Crystal record: Ti3TaC2N2 (R-3m)

The starting structure is a calculated one, made by putting other elements into a structure from the Materials Project or the Crystallography Open Database and relaxing it with the learned potential PET-OMat.

The geometry is from PBEsol (VASP, 520 eV cutoff) under symmetry constraints. Values from the machine-learned potential PET-OMAD-S follow a separate relaxation.

Computing times, on virtual CPUs of a shared Intel Xeon server
Method | k-points | One run
PBEsol (VASP) | 14×14×14 | not given
r2SCAN (VASP) | 14×14×14 | not given
PET-OMAD-S | n/a | under 1 s on 1 CPU
PBEsol+DMFT (w2dynamics) | 12×12×12 | 13 min on 8 CPUs
One run is the wall time to compute the 8-atom cell from scratch, at fixed geometry with those k-points, plus any analysis of its bands, orbitals and charges, which differs between methods. DMFT's k-points and times are for primitive cells, which can have fewer atoms, and one run covers its bands and all the iterations of its loop.

The formation energy's elemental references include diamond-cubic C. The density of states is a broadened average over interpolated bands, and can be 20% or more from the value at the Fermi level itself. The k-mesh alone can make changes of about 3% in the density of states, so its trend here is hardly resolved.

The crystal is trigonal (R-3m). Its primitive cell in extended XYZ format, in Å:
8
Lattice="0 1.5201 -2.6329 0 -3.0402 0 -9.8961 0 1.7553" pbc="T T T"
C -3.639 0 0
C -6.258 -1.52 -0.878
N -1.19 0 -1.755
N -8.706 -1.52 0.878
Ti 0 0 0
Ti -7.471 0 0
Ti -2.425 -1.52 -0.878
Ta -4.948 -1.52 0.878

Property | Method and value
Formation energy (eV/atom) | PBEsol gives −1.391, PET-OMAD-S gives −1.420
Volume per atom (Å³) | PBEsol gives 9.90, PET-OMAD-S gives 9.86
Bulk modulus (GPa) | PET-OMAD-S gives 262
Density of states at E_F (states/eV per atom) | PBEsol gives 0.35

It has no band gap in PBEsol, and the states at the Fermi level are mainly Ti d. The tight-binding model GFN1-xTB disagrees on the volume per atom, giving 9.13 Å³. Dynamical mean-field theory (PBEsol+DMFT in w2dynamics; U = 4.6 eV and J = 0.57 eV on Ti d; a static U of 6 eV on N p) describes the paramagnet at 600 K. Such results depend on U and J, and some true Mott insulators stay metals. The paramagnet is a Fermi liquid. It has a mass enhancement of 1.1 and no large unscreened d moment.

At 0 K, PET-OMAD-S finds no imaginary vibration in a supercell of 32 atoms.